Relaxed structures: TiPt3

Biaxial strain was applied to TiPt3 in the (10-10) plane. Positive strain is tensile. The atoms and the rest of the lattice relaxed, so that the only stress is the imposed one.

TiPt3 (P63/mmc), +0.5% biaxial strain in the (10-10) plane, relaxed in r2SCAN (VASP):
{"group": "Cmcm", "cell": {"a": 5.584, "b": 9.584, "c": 9.092}, "sites": [["Pt", "4b", 0, 0.5, 0], ["Pt", "4c", 0, 0.1676, 0.25], ["Pt", "8d", 0.25, 0.25, 0], ["Pt", "8g", 0.2499, 0.4171, 0.25], ["Ti", "4a", 0, 0, 0], ["Ti", "4c", 0, 0.3329, 0.75]]}

TiPt3 (P63/mmc), +0.5% biaxial strain in the (10-10) plane, relaxed in PBEsol (GPAW):
{"group": "Cmcm", "cell": {"a": 5.55, "b": 9.527, "c": 9.039}, "sites": [["Pt", "4b", 0, 0.5, 0], ["Pt", "4c", 0, 0.1677, 0.25], ["Pt", "8d", 0.25, 0.25, 0], ["Pt", "8g", 0.2497, 0.417, 0.25], ["Ti", "4a", 0, 0, 0], ["Ti", "4c", 0, 0.3329, 0.75]]}

TiPt3 (P63/mmc), +1% biaxial strain in the (10-10) plane, relaxed in r2SCAN (VASP):
{"group": "Cmcm", "cell": {"a": 5.612, "b": 9.546, "c": 9.138}, "sites": [["Pt", "4b", 0, 0.5, 0], ["Pt", "4c", 0, 0.1683, 0.25], ["Pt", "8d", 0.25, 0.25, 0], ["Pt", "8g", 0.25, 0.4176, 0.25], ["Ti", "4a", 0, 0, 0], ["Ti", "4c", 0, 0.3324, 0.75]]}

TiPt3 (P63/mmc), +1% biaxial strain in the (10-10) plane, relaxed in PBEsol (GPAW):
{"group": "Cmcm", "cell": {"a": 5.578, "b": 9.49, "c": 9.083}, "sites": [["Pt", "4b", 0, 0.5, 0], ["Pt", "4c", 0, 0.1684, 0.25], ["Pt", "8d", 0.25, 0.25, 0], ["Pt", "8g", 0.2497, 0.4175, 0.25], ["Ti", "4a", 0, 0, 0], ["Ti", "4c", 0, 0.3324, 0.75]]}

TiPt3 (P63/mmc), +1.5% biaxial strain in the (10-10) plane, relaxed in r2SCAN (VASP):
{"group": "Cmcm", "cell": {"a": 5.639, "b": 9.508, "c": 9.183}, "sites": [["Pt", "4b", 0, 0.5, 0], ["Pt", "4c", 0, 0.169, 0.25], ["Pt", "8d", 0.25, 0.25, 0], ["Pt", "8g", 0.25, 0.082, 0.75], ["Ti", "4a", 0, 0, 0], ["Ti", "4c", 0, 0.332, 0.75]]}

TiPt3 (P63/mmc), +1.5% biaxial strain in the (10-10) plane, relaxed in PBEsol (GPAW):
{"group": "Cmcm", "cell": {"a": 5.605, "b": 9.454, "c": 9.128}, "sites": [["Pt", "4b", 0, 0.5, 0], ["Pt", "4c", 0, 0.1691, 0.25], ["Pt", "8d", 0.25, 0.25, 0], ["Pt", "8g", 0.2498, 0.418, 0.25], ["Ti", "4a", 0, 0, 0], ["Ti", "4c", 0, 0.332, 0.75]]}

TiPt3 (P63/mmc), +1.5% biaxial strain in the (10-10) plane, other dimensions held, relaxed in r2SCAN (VASP):
{"group": "Cmcm", "cell": {"a": 5.639, "b": 9.623, "c": 9.183}, "sites": [["Pt", "4b", 0, 0.5, 0], ["Pt", "4c", 0, 0.168, 0.25], ["Pt", "8d", 0.25, 0.25, 0], ["Pt", "8g", 0.2498, 0.4173, 0.25], ["Ti", "4a", 0, 0, 0], ["Ti", "4c", 0, 0.3327, 0.75]]}

TiPt3 (P63/mmc), +1.5% biaxial strain in the (10-10) plane, other dimensions held, relaxed in PBEsol (GPAW):
{"group": "Cmcm", "cell": {"a": 5.605, "b": 9.565, "c": 9.128}, "sites": [["Pt", "4b", 0, 0.5, 0], ["Pt", "4c", 0, 0.1682, 0.25], ["Pt", "8d", 0.25, 0.25, 0], ["Pt", "8g", 0.2496, 0.4173, 0.25], ["Ti", "4a", 0, 0, 0], ["Ti", "4c", 0, 0.3326, 0.75]]}
